Relaxed structures: CeGaO3

In CeGaO3, a fraction x of the Ce atoms was replaced by Lu. Every composition used one cell of 10 atoms with 2 of these sites, and the atoms and the lattice relaxed.

LuGaO3 (R-3c), unstable to distortion according to a learned potential, relaxed in PBEsol (VASP):
{"group": "R-3c", "cell": {"a": 5.402, "c": 12.758}, "sites": [["Ga", "6b", 0, 0, 0], ["Lu", "6a", 0, 0, 0.25], ["O", "18e", 0, 0.3994, 0.25]]}
